Computed properties of Al8AsPSb6 (Amm2)

Al8AsPSb6 was built from In4PSb3 (Pmm2; itself made from In4PAs3 by substitution) by replacing In by Al, then replacing 50% of the P by As in an ordered pattern.

r2SCAN: meta-GGA DFT (VASP), gave the structure
HSE06@PBE: hybrid DFT (GPAW), at the r2SCAN geometry
PBEsol: plane-wave DFT (GPAW), relaxed for itself

Computing times, on virtual CPUs of a shared Intel Xeon server
Method | k-points | One run
r2SCAN (VASP) | 4×4×3 | not given
r2SCAN (GPAW) | 4×4×3 | 7.2 min on 8 CPUs
PBEsol (GPAW) | 4×4×3 | 5.1 min on 4 CPUs
mBJ (VASP) | 4×4×3 | not given
HSE06@PBE (GPAW) | 2×2×2 | 2.4 min on 4 CPUs
One run is the wall time to compute the 16-atom cell from scratch, at fixed geometry with those k-points, plus any analysis of its bands, orbitals and charges, which differs between methods.

The formation energy's elemental references include orthorhombic P.

Band gap (eV): r2SCAN gives 1.04, HSE06@PBE gives 1.32, PBEsol gives 0.67
Formation energy (eV/atom): r2SCAN gives −0.332, PBEsol gives −0.193
Volume per atom (Å³): r2SCAN gives 27.37, PBEsol gives 27.07
Harmonic-mean electron mass (m_e): r2SCAN gives 0.237, PBEsol gives 0.189

In r2SCAN the gap is nearly direct in this ordered cell; the valence edge is mainly Sb p.

At 0 K, the machine-learned potential PET-OMAD-S+D3(BJ) finds no imaginary vibration at the zone centre.

The crystal is orthorhombic (Amm2). Its primitive cell in POSCAR format:
Al8AsPSb6
1.0
4.2613 0 -6.0153
-4.2613 0 -6.0153
0 8.5425 0
As P Al Sb
1 1 8 6
Direct
0.1258 0.1258 0.5
0.6248 0.6248 0.5
0.005 0.005 0.2654
0.5071 0.5071 0.2713
0.0058 0.5048 0
0.5048 0.0058 0
0.005 0.005 0.7346
0.5071 0.5071 0.7287
0.9778 0.4896 0.5
0.4896 0.9778 0.5
0.125 0.6245 0.2603
0.6245 0.125 0.2603
0.1242 0.1242 0
0.624 0.624 0
0.125 0.6245 0.7397
0.6245 0.125 0.7397